Relaxed structures: Cs2CaClI3

Films of Cs2CaClI3 were cut with (010) or (100) faces. Each has the bulk's composition, and bare surfaces. Indices refer to the conventional cell of the ordered crystal (Immm). The in-plane lattice was held at the bulk's, and all atoms relaxed.

The (100) surface of Cs2CaClI3 (Immm), 10.7 Å film, relaxed in HSE06:
28
Lattice="19.7679 0 0 0 6.1821 0 0 0 20.9875" pbc="T T F"
I 9.884 0 6.105
Cl 0 0 6.35
I 6.768 3.091 6.5
I 13 3.091 6.5
Ca 9.884 3.091 6.636
Cs 2.861 3.091 6.668
Cs 16.907 3.091 6.668
Cs 7.109 0 8.931
Cs 12.658 0 8.931
Ca 0 0 8.977
I 3.189 0 9.066
I 16.579 0 9.066
I 0 3.091 9.22
Cl 9.884 3.091 9.258
Cl 0 0 11.73
I 9.884 0 11.767
I 6.695 3.091 11.921
I 13.073 3.091 11.921
Ca 9.884 3.091 12.011
Cs 2.775 3.091 12.057
Cs 16.993 3.091 12.057
Cs 7.023 0 14.32
Cs 12.745 0 14.32
Ca 0 0 14.351
I 3.116 0 14.487
I 16.652 0 14.487
Cl 9.884 3.091 14.637
I 0 3.091 14.882

The (100) surface of Cs2CaClI3 (Immm), 10.7 Å film, relaxed in PBEsol:
28
Lattice="19.2896 0 0 0 6.0486 0 0 0 20.9875" pbc="T T F"
I 9.645 0 6.145
Cl 0 0 6.404
I 6.565 3.024 6.604
I 12.724 3.024 6.604
Ca 9.645 3.024 6.677
Cs 2.769 3.024 6.753
Cs 16.521 3.024 6.753
Ca 0 0 9.005
Cs 6.958 0 8.968
Cs 12.332 0 8.968
I 3.132 0 9.121
I 16.158 0 9.121
I 0 3.024 9.275
Cl 9.645 3.024 9.267
Cl 0 0 11.721
I 9.645 0 11.712
I 6.513 3.024 11.867
I 12.777 3.024 11.867
Cs 2.687 3.024 12.019
Ca 9.645 3.024 11.983
Cs 16.603 3.024 12.019
Cs 6.876 0 14.235
Cs 12.413 0 14.235
Ca 0 0 14.31
I 3.079 0 14.384
I 16.21 0 14.384
Cl 9.645 3.024 14.583
I 0 3.024 14.842

The (100) surface of Cs2CaClI3 (Immm), 10.7 Å film, relaxed in r2SCAN:
28
Lattice="19.6701 0 0 0 6.1412 0 0 0 20.9875" pbc="T T F"
I 9.835 0 6.1
Cl 0 0 6.367
I 6.713 3.071 6.532
I 12.958 3.071 6.532
Ca 9.835 3.071 6.627
Cs 2.825 3.071 6.657
Cs 16.845 3.071 6.657
Ca 0 0 8.997
Cs 7.091 0 8.968
Cs 12.579 0 8.968
I 3.183 0 9.105
I 16.487 0 9.105
I 0 3.071 9.224
Cl 9.835 3.071 9.246
Cl 0 0 11.742
I 9.835 0 11.763
I 6.652 3.071 11.883
I 13.018 3.071 11.883
Cs 2.744 3.071 12.019
Ca 9.835 3.071 11.991
Cs 16.926 3.071 12.019
Cs 7.01 0 14.331
Cs 12.66 0 14.331
Ca 0 0 14.36
I 3.123 0 14.456
I 16.548 0 14.456
Cl 9.835 3.071 14.621
I 0 3.071 14.887
